Relaxed structures: Rb2KAsF6

In Rb2KAsF6, a fraction x of the F atoms was replaced by Cl. Every composition used one cell of 10 atoms with 6 of these sites, and the atoms and the lattice relaxed.

Rb2KAsF6 (Fm-3m), unstable to distortion according to a learned potential, relaxed in PBEsol+D3(BJ) (SIESTA):
{"group": "Fm-3m", "cell": {"a": 8.937}, "sites": [["As", "4a", 0, 0, 0], ["F", "24e", 0, 0, 0.2295], ["K", "4b", 0, 0, 0.5], ["Rb", "8c", 0.25, 0.25, 0.25]]}

Rb2KAsClF5 (I4mm), relaxed in PBEsol (GPAW):
{"group": "I4mm", "cell": {"a": 6.332, "c": 11.975}, "sites": [["As", "2a", 0, 0, 0.0224], ["Cl", "2a", 0, 0, 0.7582], ["F", "2a", 0, 0, 0.1787], ["F", "8c", 0.2218, 0.2218, 0.0427], ["K", "2a", 0, 0, 0.4954], ["Rb", "4b", 0, 0.5, 0.1872]]}

Rb2KAsCl3F3 (Fmm2), unstable to distortion according to a learned potential, relaxed in PBEsol (GPAW):
{"group": "Fmm2", "cell": {"a": 8.893, "b": 10.945, "c": 10.187}, "sites": [["As", "4a", 0, 0, 0.9802], ["Cl", "4a", 0, 0, 0.2397], ["Cl", "8c", 0, 0.2326, 0.9997], ["F", "4a", 0, 0, 0.7897], ["F", "8d", 0.222, 0, 0.9645], ["K", "4a", 0, 0, 0.531], ["Rb", "8b", 0.25, 0.25, 0.2655]]}

Rb2KAsCl3F3 (Fmm2), unstable to distortion according to a learned potential, relaxed in PBEsol+D3(BJ) (SIESTA):
{"group": "Fmm2", "cell": {"a": 8.674, "b": 10.701, "c": 10.003}, "sites": [["As", "4a", 0, 0, 0.0187], ["Cl", "4a", 0, 0, 0.7601], ["Cl", "8c", 0, 0.2355, 0.9948], ["F", "4a", 0, 0, 0.2173], ["F", "8d", 0.2288, 0, 0.0419], ["K", "4a", 0, 0, 0.4647], ["Rb", "8b", 0.25, 0.25, 0.2328]]}

Rb2KAsCl5F (I4mm), unstable to distortion according to a learned potential, relaxed in PBEsol (GPAW):
{"group": "I4mm", "cell": {"a": 7.628, "c": 9.91}, "sites": [["As", "2a", 0, 0, 0.9855], ["Cl", "2a", 0, 0, 0.2409], ["Cl", "8c", 0.2312, 0.2312, 0.9799], ["F", "2a", 0, 0, 0.7901], ["K", "2a", 0, 0, 0.539], ["Rb", "4b", 0, 0.5, 0.2625]]}

Rb2KAsCl5F (I4mm), unstable to distortion according to a learned potential, relaxed in PBEsol+D3(BJ) (SIESTA):
{"group": "I4mm", "cell": {"a": 7.44, "c": 9.743}, "sites": [["As", "2a", 0, 0, 0.9908], ["Cl", "2a", 0, 0, 0.2476], ["Cl", "8c", 0.2357, 0.2357, 0.9795], ["F", "2a", 0, 0, 0.789], ["K", "2a", 0, 0, 0.546], ["Rb", "4b", 0, 0.5, 0.2543]]}

Rb2KAsCl6 (Fm-3m), unstable to distortion according to a learned potential, relaxed in r2SCAN (VASP):
{"group": "Fm-3m", "cell": {"a": 10.827}, "sites": [["As", "4a", 0, 0, 0], ["Cl", "24e", 0, 0, 0.2296], ["K", "4b", 0, 0, 0.5], ["Rb", "8c", 0.25, 0.25, 0.25]]}

Rb2KAsCl6 (Fm-3m), unstable to distortion according to a learned potential, relaxed in PBEsol (GPAW):
{"group": "Fm-3m", "cell": {"a": 10.75}, "sites": [["As", "4a", 0, 0, 0], ["Cl", "24e", 0, 0, 0.2301], ["K", "4b", 0, 0, 0.5], ["Rb", "8c", 0.25, 0.25, 0.25]]}

Rb2KAsCl6 (Fm-3m), unstable to distortion according to a learned potential, relaxed in PBEsol+D3(BJ) (SIESTA):
{"group": "Fm-3m", "cell": {"a": 10.532}, "sites": [["As", "4a", 0, 0, 0], ["Cl", "24e", 0, 0, 0.2339], ["K", "4b", 0, 0, 0.5], ["Rb", "8c", 0.25, 0.25, 0.25]]}
